Computed properties of Cd3B2Pb3C2 (P-6m2)

Cd3B2Pb3C2 was derived from Hg3B2Ge3C2 (P-6m2; itself made from Al3BC by substitution) by replacing Hg by Cd, then replacing Ge by Pb.

Structure relaxed by PBE in the program VASP. Relaxed separately: the machine-learned potential PET-OMAD-S.

Computing times, on virtual CPUs of a shared server
Method | k-points | One run
PBE (VASP) | 10×10×2 | 3.1 min on 1 CPU
r2SCAN (VASP) | 10×10×2 | 12 min on 1 CPU
PET-OMAD-S | n/a | under 1 s on 1 CPU
One run is the wall time to compute the 10-atom cell from scratch, at fixed geometry with those k-points, plus any analysis of its bands, orbitals and charges, which differs between methods.

A machine-learned potential finds that this structure, once disturbed, distorts and gains at least 23 meV per atom. The density of states is a broadened average over interpolated bands, and can be 20% or more from the value at the Fermi level itself. The formation energy's elemental references include diamond-cubic C.

Method | Formation energy (eV/atom) | Volume per atom (Å³) | Bulk modulus (GPa) | Density of states at E_F (states/eV per atom)
PBE | 1.158 | 20.04 | n/a | 0.43
PET-OMAD-S | 1.190 | 19.11 | 71 | n/a

It has no band gap in PBE.

At 0 K, PET-OMAD-S finds it unstable, with imaginary vibration at the zone centre (down to 41i cm⁻¹). In PBE it is unstable against its elements.

data_Cd3B2Pb3C2
_symmetry_space_group_name_H-M 'P-6m2'
_symmetry_Int_Tables_number 187
_cell_length_a 3.973
_cell_length_b 3.973
_cell_length_c 14.657
_cell_angle_alpha 90
_cell_angle_beta 90
_cell_angle_gamma 120
loop_
_atom_site_label
_atom_site_fract_x
_atom_site_fract_y
_atom_site_fract_z
B1 0 0 0.2551
C1 0.3333 0.6667 0
C2 0.6667 0.3333 0.5
Pb1 0.3333 0.6667 0.1717
Pb2 0 0 0.5
Cd1 0.6667 0.3333 0.3288
Cd2 0 0 0